Relaxed structures: MgCd4S3Se2

In MgCd4S3Se2, one Cd atom in 12 (next to 4 Se) was replaced by Li, Mn or Bi. All runs used one cell of 30 atoms, in which the atoms and the lattice relaxed.

MgCd4S3Se2 (Cm), relaxed in r2SCAN:
{"group": "Cm", "cell": {"a": 7.268, "b": 4.196, "c": 17.337, "beta": 98.06}, "sites": [["Cd", "2a", 0.0025, 0, 0.0077], ["Cd", "2a", 0.104, 0.5, 0.8115], ["Cd", "2a", 0.1996, 0, 0.5992], ["Cd", "2a", 0.2957, 0.5, 0.3867], ["Mg", "2a", 0.3988, 0, 0.1961], ["S", "2a", 0.0522, 0, 0.1564], ["S", "2a", 0.153, 0.5, 0.9595], ["S", "2a", 0.4463, 0, 0.3386], ["Se", "2a", 0.2512, 0, 0.7533], ["Se", "2a", 0.3469, 0.5, 0.5411]]}

MgCd4S3Se2 (Cm), relaxed in PBEsol:
{"group": "Cm", "cell": {"a": 7.219, "b": 4.167, "c": 17.181, "beta": 98.08}, "sites": [["Cd", "2a", 0.2043, 0, 0.6132], ["Cd", "2a", 0.3004, 0.5, 0.4007], ["Cd", "2a", 0.396, 0, 0.1886], ["Cd", "2a", 0.4978, 0.5, 0.9929], ["Mg", "2a", 0.1013, 0.5, 0.8042], ["S", "2a", 0.0534, 0.5, 0.6605], ["S", "2a", 0.3471, 0, 0.0405], ["S", "2a", 0.448, 0.5, 0.8442], ["Se", "2a", 0.1531, 0, 0.4586], ["Se", "2a", 0.2487, 0.5, 0.2466]]}

MgCd4S3Se2 (Cm), relaxed in r2SCAN+rVV10:
{"group": "Cm", "cell": {"a": 7.234, "b": 4.176, "c": 17.264, "beta": 98.06}, "sites": [["Cd", "2a", 0.2043, 0, 0.6132], ["Cd", "2a", 0.3004, 0.5, 0.4007], ["Cd", "2a", 0.396, 0, 0.1884], ["Cd", "2a", 0.4976, 0.5, 0.9924], ["Mg", "2a", 0.1012, 0.5, 0.804], ["S", "2a", 0.0537, 0.5, 0.6614], ["S", "2a", 0.347, 0, 0.0405], ["S", "2a", 0.4478, 0.5, 0.8436], ["Se", "2a", 0.1532, 0, 0.459], ["Se", "2a", 0.2488, 0.5, 0.2468]]}

Li substituting for Cd (next to 4 Se) in MgCd4S3Se2 (Cm), 1 in 12, relaxed in r2SCAN:
30
Lattice="-6.2298 -3.5981 0.001 -6.2286 3.5961 0.002 2.0802 -1.201 -17.2252" pbc="T T T"
Cd -6.231 -1.204 -17.083
Cd -2.074 -1.196 -17.084
Cd -4.146 2.394 -17.079
S -6.227 -1.202 -14.539
S -2.073 -1.2 -14.54
S -4.149 2.395 -14.534
Mg -4.15 -2.399 -13.825
Mg -6.227 1.195 -13.824
Mg -2.071 1.196 -13.822
S -4.15 -2.396 -11.384
S -6.23 1.194 -11.383
S -2.069 1.194 -11.382
Cd -8.303 -0.004 -10.501
Cd -4.149 -0.002 -10.502
Cd 0.006 -0.003 -10.503
Se -8.415 -0.066 -7.87
Se 0.114 -0.066 -7.872
Se -4.151 0.127 -7.871
Cd -6.227 -1.202 -6.984
Cd -2.074 -1.201 -6.985
Li -4.149 2.395 -6.812
Se -6.229 -1.2 -4.307
Se -2.076 -1.2 -4.308
Se -4.151 2.397 -4.326
Cd -4.152 -2.431 -3.257
Cd -6.201 1.213 -3.256
Cd -2.102 1.213 -3.256
S -4.156 -2.393 -0.723
S -6.236 1.197 -0.722
S -2.073 1.197 -0.723

Li substituting for Cd (next to 4 Se) in MgCd4S3Se2 (Cm), 1 in 12, relaxed in PBEsol:
30
Lattice="-6.1824 -3.57 0.0015 -6.1819 3.5691 0.003 2.0667 -1.1932 -17.0818" pbc="T T T"
Cd -2.056 -1.186 -16.95
Cd -6.184 -1.196 -16.949
Cd -4.111 2.374 -16.944
S -6.178 -1.194 -14.428
S -2.056 -1.192 -14.43
S -4.115 2.376 -14.423
Mg -4.116 -2.381 -13.712
Mg -6.178 1.185 -13.71
Mg -2.054 1.186 -13.708
S -4.117 -2.377 -11.273
S -6.182 1.184 -11.272
S -2.051 1.184 -11.27
Cd -8.239 -0.003 -10.408
Cd -4.117 -0.002 -10.409
Cd 0.007 -0.004 -10.411
Se -8.363 -0.072 -7.799
Se 0.125 -0.072 -7.802
Se -4.12 0.139 -7.801
Cd -6.18 -1.192 -6.939
Cd -2.058 -1.191 -6.94
Li -4.117 2.377 -6.73
Se -6.181 -1.191 -4.28
Se -2.06 -1.191 -4.282
Se -4.119 2.378 -4.273
Cd -4.12 -2.404 -3.228
Cd -6.16 1.2 -3.227
Cd -2.077 1.199 -3.228
S -4.125 -2.372 -0.718
S -6.191 1.188 -0.717
S -2.056 1.187 -0.718

Li substituting for Cd (next to 4 Se) in MgCd4S3Se2 (Cm), 1 in 12, relaxed in r2SCAN+rVV10:
30
Lattice="-6.1976 -3.579 0.0012 -6.1968 3.5777 0.0024 2.0705 -1.1954 -17.1544" pbc="T T T"
Cd -6.199 -1.198 -17.013
Cd -2.063 -1.189 -17.015
Cd -4.123 2.381 -17.008
S -6.194 -1.196 -14.479
S -2.062 -1.194 -14.481
S -4.126 2.382 -14.474
Mg -4.127 -2.387 -13.768
Mg -6.194 1.189 -13.766
Mg -2.059 1.189 -13.765
S -4.128 -2.383 -11.335
S -6.198 1.187 -11.334
S -2.057 1.187 -11.333
Cd -8.26 -0.004 -10.451
Cd -4.128 -0.001 -10.453
Cd 0.007 -0.004 -10.454
Se -8.382 -0.072 -7.834
Se 0.124 -0.071 -7.835
Se -4.13 0.138 -7.835
Cd -6.195 -1.195 -6.959
Cd -2.063 -1.194 -6.96
Li -4.127 2.383 -6.776
Se -6.196 -1.194 -4.295
Se -2.065 -1.194 -4.296
Se -4.129 2.384 -4.315
Cd -4.13 -2.418 -3.244
Cd -6.169 1.207 -3.243
Cd -2.089 1.206 -3.244
S -4.135 -2.379 -0.723
S -6.205 1.191 -0.722
S -2.062 1.19 -0.723

Mn substituting for Cd (next to 4 Se) in MgCd4S3Se2 (Cm), 1 in 12, spin-polarized, relaxed in r2SCAN:
30
Lattice="-6.2734 -3.6216 0.0007 -6.2736 3.6221 0.0013 2.0939 -1.2089 -17.1182" pbc="T T T"
Cd -6.267 -1.206 -16.993
Cd -2.089 -1.213 -16.993
Cd -4.185 2.416 -16.988
S -6.27 -1.208 -14.441
S -2.089 -1.21 -14.442
S -4.181 2.414 -14.435
Mg -2.087 1.205 -13.752
Mg -4.18 -2.414 -13.749
Mg -6.273 1.205 -13.748
S -4.18 -2.408 -11.303
S -6.278 1.202 -11.302
S -2.082 1.202 -11.305
Cd -8.369 -0.005 -10.466
Cd -4.18 0.007 -10.467
Cd 0.008 -0.005 -10.467
Se -8.438 -0.043 -7.814
Se 0.074 -0.043 -7.815
Se -4.182 0.086 -7.815
Cd -6.273 -1.207 -6.874
Cd -2.091 -1.208 -6.875
Mn -4.182 2.415 -6.866
Se -4.181 2.414 -4.33
Se -6.272 -1.207 -4.23
Se -2.09 -1.208 -4.231
Cd -4.181 -2.439 -3.251
Cd -2.109 1.218 -3.251
Cd -6.252 1.219 -3.25
S -4.184 -2.421 -0.711
S -6.269 1.212 -0.71
S -2.097 1.211 -0.711

Mn substituting for Cd (next to 4 Se) in MgCd4S3Se2 (Cm), 1 in 12, spin-polarized, relaxed in PBEsol:
30
Lattice="-6.2248 -3.5935 0.0009 -6.2252 3.5941 0.0019 2.079 -1.2003 -16.9563" pbc="T T T"
Cd -6.217 -1.197 -16.842
Cd -2.072 -1.205 -16.843
Cd -4.152 2.397 -16.836
S -6.22 -1.199 -14.314
S -2.071 -1.202 -14.315
S -4.148 2.395 -14.307
Mg -4.146 -2.395 -13.62
Mg -6.224 1.195 -13.62
Mg -2.069 1.195 -13.625
S -4.147 -2.387 -11.176
S -6.231 1.192 -11.175
S -2.064 1.192 -11.179
Cd -8.305 -0.006 -10.357
Cd -4.147 0.008 -10.358
Cd 0.01 -0.006 -10.359
Se -8.391 -0.053 -7.726
Se 0.092 -0.053 -7.728
Se -4.149 0.106 -7.727
Cd -6.224 -1.198 -6.813
Cd -2.074 -1.198 -6.814
Mn -4.15 2.396 -6.796
Se -4.147 2.395 -4.31
Se -6.223 -1.198 -4.192
Se -2.073 -1.199 -4.193
Cd -4.148 -2.425 -3.225
Cd -6.199 1.211 -3.224
Cd -2.096 1.21 -3.225
S -4.152 -2.403 -0.709
S -6.219 1.204 -0.708
S -2.081 1.202 -0.709

Mn substituting for Cd (next to 4 Se) in MgCd4S3Se2 (Cm), 1 in 12, spin-polarized, relaxed in r2SCAN+rVV10:
30
Lattice="-6.2436 -3.6044 0.0008 -6.2439 3.6049 0.0015 2.0844 -1.2034 -17.0453" pbc="T T T"
Cd -6.237 -1.2 -16.921
Cd -2.079 -1.208 -16.922
Cd -4.165 2.405 -16.916
S -6.239 -1.202 -14.379
S -2.078 -1.205 -14.38
S -4.161 2.402 -14.373
Mg -4.159 -2.403 -13.692
Mg -6.243 1.199 -13.691
Mg -2.077 1.199 -13.696
S -4.16 -2.397 -11.253
S -6.248 1.197 -11.253
S -2.072 1.196 -11.257
Cd -8.328 -0.005 -10.419
Cd -4.159 0.006 -10.42
Cd 0.008 -0.005 -10.421
Se -8.399 -0.043 -7.781
Se 0.075 -0.043 -7.783
Se -4.162 0.086 -7.782
Cd -6.243 -1.201 -6.844
Cd -2.081 -1.202 -6.844
Mn -4.162 2.403 -6.836
Se -4.161 2.402 -4.315
Se -6.242 -1.202 -4.213
Se -2.08 -1.203 -4.214
Cd -4.161 -2.429 -3.235
Cd -6.221 1.214 -3.235
Cd -2.1 1.212 -3.236
S -4.164 -2.41 -0.708
S -6.239 1.207 -0.708
S -2.087 1.205 -0.709

Bi substituting for Cd (next to 4 Se) in MgCd4S3Se2 (Cm), 1 in 12, spin-polarized, relaxed in r2SCAN:
30
Lattice="-6.2907 -3.6502 -0.0162 -6.2749 3.6228 -0.0324 2.0245 -1.1689 -17.4506" pbc="T T T"
Cd -6.412 -1.185 -17.322
Cd -2.196 -1.127 -17.306
Cd -4.247 2.452 -17.327
S -6.401 -1.165 -14.767
S -2.207 -1.147 -14.751
S -4.277 2.47 -14.772
Mg -4.305 -2.377 -14.088
Mg -6.384 1.267 -14.105
Mg -2.194 1.266 -14.059
S -6.402 1.288 -11.656
S -4.332 -2.372 -11.64
S -2.214 1.278 -11.609
Cd -8.507 0.067 -10.868
Cd -4.327 0.061 -10.852
Cd -0.14 0.081 -10.715
Se -4.167 -0.183 -8.189
Se -8.216 0.05 -8.205
Se 0.179 -0.103 -8.101
Cd -6.276 -1.374 -7.077
Cd -1.963 -1.151 -7.061
Bi -3.65 2.108 -6.691
Se -6.329 -1.2 -4.391
Se -2.141 -1.192 -4.375
Se -4.237 2.446 -3.854
Cd -4.242 -2.292 -3.225
Cd -6.427 1.169 -3.241
Cd -2.04 1.178 -3.213
S -4.224 -2.372 -0.679
S -6.348 1.194 -0.696
S -2.086 1.205 -0.669

Bi substituting for Cd (next to 4 Se) in MgCd4S3Se2 (Cm), 1 in 12, spin-polarized, relaxed in PBEsol (doubtful):
30
Lattice="-6.2576 -3.62 -0.0074 -6.2514 3.6093 -0.0148 2.0533 -1.1854 -17.3588" pbc="T T T"
Cd -6.302 -1.205 -17.216
Cd -2.114 -1.169 -17.208
Cd -4.174 2.41 -17.216
S -6.288 -1.197 -14.676
S -2.114 -1.185 -14.669
S -4.191 2.42 -14.678
Mg -4.199 -2.398 -14.015
Mg -6.28 1.215 -14.022
Mg -2.113 1.22 -13.999
S -4.2 -2.399 -11.552
S -6.28 1.217 -11.559
S -2.119 1.223 -11.539
Cd -8.366 0.014 -10.792
Cd -4.202 0.009 -10.785
Cd -0.031 0.018 -10.784
Se -4.195 -0.074 -8.099
Se -0.062 0.036 -8.103
Se -8.291 0.05 -8.106
Cd -6.282 -1.217 -6.944
Cd -2.094 -1.181 -6.937
Bi -4.162 2.403 -6.784
Se -6.258 -1.21 -4.313
Se -2.087 -1.205 -4.306
Se -4.163 2.403 -3.903
Cd -4.172 -2.319 -3.172
Cd -6.336 1.153 -3.18
Cd -1.997 1.153 -3.164
S -4.169 -2.387 -0.659
S -6.274 1.184 -0.667
S -2.057 1.188 -0.654

Bi substituting for Cd (next to 4 Se) in MgCd4S3Se2 (Cm), 1 in 12, spin-polarized, relaxed in r2SCAN+rVV10:
30
Lattice="-6.2552 -3.6362 -0.0192 -6.2337 3.599 -0.0384 1.9983 -1.1537 -17.3705" pbc="T T T"
Cd -4.237 2.446 -17.254
Cd -6.401 -1.173 -17.25
Cd -2.206 -1.105 -17.23
S -6.382 -1.152 -14.705
S -2.215 -1.132 -14.685
S -4.266 2.463 -14.709
Mg -4.299 -2.359 -14.028
Mg -6.362 1.266 -14.048
Mg -2.195 1.267 -13.994
S -4.332 -2.351 -11.588
S -6.385 1.291 -11.607
S -2.213 1.278 -11.552
Cd -8.48 0.071 -10.824
Cd -4.323 0.073 -10.804
Cd -0.156 0.09 -10.643
Se -4.106 -0.196 -8.163
Se -8.138 0.017 -8.182
Se 0.242 -0.14 -8.059
Cd -6.197 -1.398 -7.059
Cd -1.909 -1.169 -7.04
Bi -3.58 2.067 -6.639
Se -6.311 -1.186 -4.392
Se -2.15 -1.177 -4.373
Se -4.233 2.444 -3.831
Cd -4.239 -2.263 -3.214
Cd -6.415 1.166 -3.233
Cd -2.041 1.178 -3.203
S -4.211 -2.353 -0.682
S -6.323 1.187 -0.701
S -2.08 1.201 -0.671
